Tetragonal Co4Pt5Cu from first principles

The starting structure is a calculated one from the Alexandria database (agm006111609).

We optimised the atoms and lattice with plane-wave r2SCAN in our DFT code, keeping the symmetry. We then ran r2SCAN-L (VASP) on the result. For comparison we relaxed it with PBEsol (our DFT code) and the machine-learned potential MACE-MPA-0.

Computing times, on virtual CPUs of a shared AMD EPYC server
Method | k-points | One run
r2SCAN (our DFT code) | 13×13×2 | 91 s on 2 CPUs
r2SCAN (VASP) | 13×13×2 | not given
PBEsol (our DFT code) | 13×13×2 | 46 s on 4 CPUs
r2SCAN+rVV10 (our DFT code) | 13×13×2 | 1.9 min on 4 CPUs
r2SCAN-L (VASP) | 13×13×2 | not given
HSE12s (our DFT code) | 12×12×2 | 51 s on 16 CPUs
HSE06 (our DFT code) | 12×12×2 | 69 s on 16 CPUs
MACE-MPA-0 | n/a | under 1 s on 1 CPU
PBEsol+DMFT (w2dynamics) | 14×14×2 | not given
One run is the wall time to compute the 10-atom cell from scratch, at fixed geometry with those k-points, plus any analysis of its bands, orbitals and charges, which differs between methods. DMFT's k-points and times are for primitive cells, which can have fewer atoms, and one run covers its bands and all the iterations of its loop.

r2SCAN tends to overstate a metal's moments. r2SCAN-L is an orbital-free form of r2SCAN, which takes the density's Laplacian in place of the kinetic energy density. The density of states is a broadened average over interpolated bands, and can be 20% or more from the value at the Fermi level itself. Bulk Co4Pt5Cu was computed with parallel spins. At its relaxed geometry under PBEsol, the lower of two antiparallel starts ends within 15 meV per magnetic atom, so the true order is left open.

Formation energy (eV/atom): r2SCAN gives −0.162, PBEsol gives −0.088, MACE-MPA-0 gives −0.103
Bulk modulus (GPa): MACE-MPA-0 gives 225
Density of states within 0.4 eV of E_F (states/eV per atom): r2SCAN gives 0.77, PBEsol gives 1.06, r2SCAN-L gives 0.92

The hybrid HSE06 in our DFT code disagrees on the formation energy, giving −0.445 eV/atom. The hybrid HSE12s in our DFT code disagrees on the density of states within 0.4 eV of E_F, giving 0.28 states/eV per atom.

At 0 K, PBEsol finds no imaginary vibration at the zone centre.

data_Co4Pt5Cu
_symmetry_space_group_name_H-M 'P4/mmm'
_symmetry_Int_Tables_number 123
_cell_length_a 2.692
_cell_length_b 2.692
_cell_length_c 18.453
_cell_angle_alpha 90
_cell_angle_beta 90
_cell_angle_gamma 90
loop_
_atom_site_label
_atom_site_fract_x
_atom_site_fract_y
_atom_site_fract_z
Co1 0 0 0.1005
Co2 0 0 0.3018
Cu1 0 0 0.5
Pt1 0.5 0.5 0
Pt2 0.5 0.5 0.2004
Pt3 0.5 0.5 0.3992